Relaxed structures: Sr2Mg2HfScPt4

In Sr2Mg2HfScPt4, every Pt atom was replaced by Pd or Au. Each began in the structure of Sr2Mg2HfScPt4, and the atoms and the lattice relaxed within its symmetry.

Sr2Mg2HfScPt4 (C222), relaxed in LDA (VASP):
{"group": "C222", "cell": {"a": 6.052, "b": 11.654, "c": 6.055}, "sites": [["Hf", "2d", 0, 0, 0.5], ["Mg", "2a", 0, 0, 0], ["Mg", "2c", 0, 0.5, 0.5], ["Pt", "8l", 0.2454, 0.1356, 0.2552], ["Sc", "2b", 0, 0.5, 0], ["Sr", "4k", 0.25, 0.25, 0.7512]]}

Sr2Mg2HfScPt4 (C222), relaxed in optPBE-vdW (VASP):
{"group": "C222", "cell": {"a": 6.179, "b": 12.001, "c": 6.183}, "sites": [["Hf", "2d", 0, 0, 0.5], ["Mg", "2a", 0, 0, 0], ["Mg", "2c", 0, 0.5, 0.5], ["Pt", "8l", 0.2452, 0.1339, 0.2552], ["Sc", "2b", 0, 0.5, 0], ["Sr", "4k", 0.25, 0.25, 0.7509]]}

Sr2Mg2HfScPt4 (C222), relaxed in HISS+SOC (our DFT code):
{"group": "C222", "cell": {"a": 6.155, "b": 11.837, "c": 6.154}, "sites": [["Hf", "2d", 0, 0, 0.5], ["Mg", "2a", 0, 0, 0], ["Mg", "2c", 0, 0.5, 0.5], ["Pt", "8l", 0.2446, 0.1354, 0.2562], ["Sc", "2b", 0, 0.5, 0], ["Sr", "4k", 0.25, 0.25, 0.7507]]}

Sr2Mg2HfScPd4 (C222), relaxed in PBEsol (our DFT code):
{"group": "C222", "cell": {"a": 6.148, "b": 11.797, "c": 6.143}, "sites": [["Hf", "2d", 0, 0, 0.5], ["Mg", "2a", 0, 0, 0], ["Mg", "2c", 0, 0.5, 0.5], ["Pd", "8l", 0.2448, 0.1355, 0.2558], ["Sc", "2b", 0, 0.5, 0], ["Sr", "4k", 0.25, 0.25, 0.7497]]}

Sr2Mg2HfScPd4 (C222), relaxed in optPBE-vdW (VASP):
{"group": "C222", "cell": {"a": 6.216, "b": 12.07, "c": 6.214}, "sites": [["Hf", "2d", 0, 0, 0.5], ["Mg", "2a", 0, 0, 0], ["Mg", "2c", 0, 0.5, 0.5], ["Pd", "8l", 0.2448, 0.134, 0.2557], ["Sc", "2b", 0, 0.5, 0], ["Sr", "4k", 0.25, 0.25, 0.7497]]}

Sr2Mg2HfScPd4 (C222), relaxed in HISS+SOC (our DFT code):
{"group": "C222", "cell": {"a": 6.223, "b": 12.026, "c": 6.208}, "sites": [["Hf", "2d", 0, 0, 0.5], ["Mg", "2a", 0, 0, 0], ["Mg", "2c", 0, 0.5, 0.5], ["Pd", "8l", 0.2439, 0.1334, 0.2569], ["Sc", "2b", 0, 0.5, 0], ["Sr", "4k", 0.25, 0.25, 0.7488]]}

Sr2Mg2HfScAu4 (C222), relaxed in PBEsol (our DFT code):
{"group": "C222", "cell": {"a": 6.215, "b": 12.272, "c": 6.213}, "sites": [["Au", "8l", 0.245, 0.1368, 0.2531], ["Hf", "2d", 0, 0, 0.5], ["Mg", "2a", 0, 0, 0], ["Mg", "2c", 0, 0.5, 0.5], ["Sc", "2b", 0, 0.5, 0], ["Sr", "4k", 0.25, 0.25, 0.7503]]}

Sr2Mg2HfScAu4 (C222), relaxed in LDA (VASP):
{"group": "C222", "cell": {"a": 6.148, "b": 12.134, "c": 6.146}, "sites": [["Au", "8l", 0.245, 0.1368, 0.2532], ["Hf", "2d", 0, 0, 0.5], ["Mg", "2a", 0, 0, 0], ["Mg", "2c", 0, 0.5, 0.5], ["Sc", "2b", 0, 0.5, 0], ["Sr", "4k", 0.25, 0.25, 0.7507]]}

Sr2Mg2HfScAu4 (C222), relaxed in optPBE-vdW (VASP):
{"group": "C222", "cell": {"a": 6.279, "b": 12.588, "c": 6.278}, "sites": [["Au", "8l", 0.2454, 0.1352, 0.2529], ["Hf", "2d", 0, 0, 0.5], ["Mg", "2a", 0, 0, 0], ["Mg", "2c", 0, 0.5, 0.5], ["Sc", "2b", 0, 0.5, 0], ["Sr", "4k", 0.25, 0.25, 0.7501]]}

Sr2Mg2HfScAu4 (C222), relaxed in HSE06 (our DFT code):
{"group": "C222", "cell": {"a": 6.279, "b": 12.498, "c": 6.276}, "sites": [["Au", "8l", 0.2448, 0.1359, 0.2532], ["Hf", "2d", 0, 0, 0.5], ["Mg", "2a", 0, 0, 0], ["Mg", "2c", 0, 0.5, 0.5], ["Sc", "2b", 0, 0.5, 0], ["Sr", "4k", 0.25, 0.25, 0.7496]]}

Sr2Mg2HfScAu4 (C222), relaxed in HISS+SOC (our DFT code):
{"group": "C222", "cell": {"a": 6.275, "b": 12.38, "c": 6.274}, "sites": [["Au", "8l", 0.2442, 0.1359, 0.2537], ["Hf", "2d", 0, 0, 0.5], ["Mg", "2a", 0, 0, 0], ["Mg", "2c", 0, 0.5, 0.5], ["Sc", "2b", 0, 0.5, 0], ["Sr", "4k", 0.25, 0.25, 0.7499]]}

Sr2Mg2HfScAu4 (C222), held on the lattice of Sr2Mg2HfScPt4, relaxed in r2SCAN (our DFT code):
{"group": "C222", "cell": {"a": 6.16, "b": 11.83, "c": 6.161}, "sites": [["Au", "8l", 0.2463, 0.1364, 0.2513], ["Hf", "2d", 0, 0, 0.5], ["Mg", "2a", 0, 0, 0], ["Mg", "2c", 0, 0.5, 0.5], ["Sc", "2b", 0, 0.5, 0], ["Sr", "4k", 0.25, 0.25, 0.7506]]}

Sr2Mg2HfScAu4 (C222), held on the lattice of Sr2Mg2HfScPt4, relaxed in PBEsol (our DFT code):
{"group": "C222", "cell": {"a": 6.112, "b": 11.748, "c": 6.114}, "sites": [["Au", "8l", 0.2468, 0.137, 0.2509], ["Hf", "2d", 0, 0, 0.5], ["Mg", "2a", 0, 0, 0], ["Mg", "2c", 0, 0.5, 0.5], ["Sc", "2b", 0, 0.5, 0], ["Sr", "4k", 0.25, 0.25, 0.7503]]}

Sr2Mg2HfScAu4 (C222), held on the lattice of Sr2Mg2HfScPt4, relaxed in optPBE-vdW (VASP):
{"group": "C222", "cell": {"a": 6.179, "b": 12.002, "c": 6.183}, "sites": [["Au", "8l", 0.247, 0.3639, 0.249], ["Hf", "2b", 0, 0.5, 0], ["Mg", "2a", 0, 0, 0], ["Mg", "2c", 0, 0.5, 0.5], ["Sc", "2d", 0, 0, 0.5], ["Sr", "4k", 0.25, 0.25, 0.7497]]}

Sr2Mg2HfScAu4 (C222), held on the lattice of Sr2Mg2HfScPt4, relaxed in HISS+SOC (our DFT code):
{"group": "C222", "cell": {"a": 6.155, "b": 11.837, "c": 6.154}, "sites": [["Au", "8l", 0.2459, 0.1368, 0.2516], ["Hf", "2d", 0, 0, 0.5], ["Mg", "2a", 0, 0, 0], ["Mg", "2c", 0, 0.5, 0.5], ["Sc", "2b", 0, 0.5, 0], ["Sr", "4k", 0.25, 0.25, 0.7502]]}
